Relaxed structures: GdNiO3

In GdNiO3, one O atom in 24 (4-fold site) was replaced by N or S. All runs used one cell of 40 atoms, in which the atoms and the lattice relaxed.

GdNiO3 (Pnma), spin-polarized, relaxed in PBEsol:
{"group": "Pnma", "cell": {"a": 5.456, "b": 7.408, "c": 5.202}, "sites": [["Gd", "4c", 0.0661, 0.25, 0.4834], ["Ni", "4a", 0, 0, 0], ["O", "4c", 0.0205, 0.75, 0.0886], ["O", "8d", 0.2032, 0.5454, 0.7007]]}

GdNiO3 (Pnma), spin-polarized, relaxed in r2SCAN:
{"group": "Pnma", "cell": {"a": 5.47, "b": 7.478, "c": 5.247}, "sites": [["Gd", "4c", 0.0632, 0.25, 0.4848], ["Ni", "4a", 0, 0, 0], ["O", "4c", 0.0207, 0.75, 0.0883], ["O", "8d", 0.2026, 0.5457, 0.7021]]}

N substituting for O (4-fold site) in GdNiO3 (Pnma), 1 in 24, spin-polarized, relaxed in PBEsol:
40
Lattice="-5.4705 0 -5.2205 5.4593 0 -5.2085 -0.0056 -7.3774 -5.2145" pbc="T T T"
O -1.124 -7.06 -14.083
Gd 0.333 -5.533 -13.128
O -0.138 -5.533 -10.903
Ni -0.012 -7.373 -10.442
Gd -2.392 -5.533 -10.363
Ni -0.012 -3.693 -10.442
Ni -0.011 -0.001 -10.428
Gd 3.096 -5.533 -10.303
O 0.103 -1.847 -9.969
O -3.846 -7.043 -9.389
O 1.605 -7.046 -9.379
O -3.846 -4.023 -9.389
O 1.605 -4.02 -9.379
O -1.119 -7.035 -8.871
O -1.119 -4.031 -8.871
O 4.346 -4.006 -8.862
O -2.63 -1.85 -8.283
O 2.835 -1.839 -8.277
Gd 0.34 -5.533 -7.892
Ni -2.728 -7.3 -7.823
Ni -2.728 -3.766 -7.823
Ni 2.72 -3.679 -7.825
Gd -0.375 -1.849 -7.742
O 2.606 -5.533 -7.367
N -2.864 -5.533 -7.328
O -4.358 -3.352 -6.781
O 1.102 -3.355 -6.772
O 1.107 -0.337 -6.775
O -1.616 -3.361 -6.268
O 3.833 -3.352 -6.264
O -1.632 -0.337 -6.27
O 3.849 -0.328 -6.262
O -0.101 -5.533 -5.658
Gd -3.099 -1.85 -5.3
Gd 2.366 -1.838 -5.294
Ni -0.006 -3.687 -5.213
O 0.109 -1.841 -4.754
Ni 2.726 -0.009 -2.61
Gd -0.369 -1.84 -2.527
O 1.108 -0.333 -1.558

N substituting for O (4-fold site) in GdNiO3 (Pnma), 1 in 24, spin-polarized, relaxed in r2SCAN:
40
Lattice="-5.4929 0 -5.279 5.459 0 -5.243 -0.017 -7.4616 -5.261" pbc="T T T"
O -1.166 -7.128 -14.202
Gd 0.291 -5.596 -13.254
O -0.146 -5.596 -11.005
Ni -0.036 -7.453 -10.53
Gd -2.426 -5.596 -10.474
Ni -0.036 -3.739 -10.53
Ni -0.035 -0.007 -10.523
Gd 3.075 -5.596 -10.353
O 0.075 -1.875 -10.067
O -3.86 -7.118 -9.462
O -3.86 -4.075 -9.461
O 1.595 -7.126 -9.437
O 1.595 -4.066 -9.437
O -1.165 -7.094 -8.934
O -1.165 -4.098 -8.934
O 4.327 -4.064 -8.923
O -2.641 -1.873 -8.378
O 2.835 -1.858 -8.361
Ni -2.767 -7.415 -7.902
Gd 0.314 -5.596 -7.945
Ni -2.767 -3.777 -7.902
Ni 2.706 -3.718 -7.881
Ni -2.77 -0.013 -7.899
Gd -0.375 -1.868 -7.82
N -2.829 -5.596 -7.395
O 2.598 -5.596 -7.431
O -4.372 -3.399 -6.877
O 1.104 -0.332 -6.859
O 1.097 -3.384 -6.836
O -1.661 -3.389 -6.348
O 3.814 -3.39 -6.323
O -1.662 -0.341 -6.341
O 3.814 -0.342 -6.33
O -0.11 -5.596 -5.7
Gd -3.106 -1.873 -5.353
Ni -0.018 -3.724 -5.262
Gd 2.37 -1.858 -5.335
O 0.092 -1.856 -4.806
Gd -0.358 -1.863 -2.559
O 1.114 -0.346 -1.575

S substituting for O (4-fold site) in GdNiO3 (Pnma), 1 in 24, spin-polarized, relaxed in PBEsol:
40
Lattice="-5.4886 0 -5.2748 5.4411 0 -5.2243 -0.0238 -7.5174 -5.2496" pbc="T T T"
O -1.145 -7.195 -14.136
Gd 0.295 -5.638 -13.212
O -0.191 -5.638 -10.993
Gd -2.434 -5.638 -10.467
Ni -0.055 -3.752 -10.52
Ni -0.052 -0.018 -10.501
Gd 3.1 -5.638 -10.031
O 0.065 -1.888 -10.047
O -3.899 -7.192 -9.474
O -3.899 -4.084 -9.473
O 1.538 -7.175 -9.412
O 1.538 -4.101 -9.412
O -1.144 -7.227 -8.99
O -1.144 -4.049 -8.99
O 4.343 -4.081 -8.861
O 2.807 -1.954 -8.374
O -2.658 -1.805 -8.399
Gd 0.265 -5.638 -7.922
Ni -2.797 -3.637 -7.944
Ni 2.668 -0.122 -7.919
Ni 2.668 -3.749 -7.843
Gd -0.398 -1.875 -7.805
S -2.528 -5.638 -7.365
O 2.568 -5.638 -7.434
O -4.395 -3.382 -6.867
O 1.053 -3.417 -6.816
O 1.069 -0.377 -6.842
O 3.79 -3.424 -6.287
O -1.643 -3.331 -6.347
O 3.822 -0.428 -6.322
O -1.675 -0.335 -6.312
O -0.096 -5.638 -5.628
Gd -3.13 -1.882 -5.371
Ni -0.028 -3.741 -5.251
Gd 2.334 -1.877 -5.346
Ni -0.031 -0.007 -5.271
O 0.089 -1.871 -4.798
Gd -0.374 -1.884 -2.556
Ni 2.692 -0.009 -2.593
O 1.077 -0.342 -1.567

S substituting for O (4-fold site) in GdNiO3 (Pnma), 1 in 24, spin-polarized, relaxed in r2SCAN:
40
Lattice="-5.508 0 -5.3308 5.4549 0 -5.2741 -0.0265 -7.6003 -5.3024" pbc="T T T"
O -1.171 -7.269 -14.274
Gd 0.245 -5.7 -13.324
O -0.216 -5.7 -11.101
Gd -2.476 -5.7 -10.576
Ni -0.06 -3.794 -10.624
Ni -0.053 -0.021 -10.608
O 0.059 -1.911 -10.152
Gd 3.101 -5.7 -10.126
O -3.897 -7.278 -9.55
O 1.558 -7.249 -9.489
O 1.558 -4.152 -9.489
O -3.897 -4.123 -9.55
O -1.145 -7.297 -9.084
O -1.145 -4.103 -9.084
O 4.337 -4.132 -8.943
O 2.812 -1.966 -8.468
O -2.669 -1.834 -8.496
Gd 0.247 -5.7 -7.995
Ni -2.795 -3.67 -8.024
Ni 2.686 -0.13 -7.996
Ni 2.672 -3.786 -7.917
Gd -0.382 -1.891 -7.896
Ni -2.81 -0.015 -7.945
O 2.572 -5.7 -7.506
S -2.598 -5.7 -7.417
O -4.415 -3.409 -6.929
O 1.068 -3.447 -6.893
O 1.067 -0.391 -6.901
O 3.78 -3.46 -6.363
O -1.655 -3.34 -6.445
O 3.826 -0.46 -6.416
O -1.702 -0.34 -6.392
O -0.088 -5.7 -5.693
Gd -3.127 -1.902 -5.424
Gd 2.354 -1.898 -5.396
Ni -0.027 -3.779 -5.305
Ni -0.034 -0.006 -5.322
O 0.086 -1.889 -4.85
Gd -0.355 -1.909 -2.593
O 1.095 -0.353 -1.59
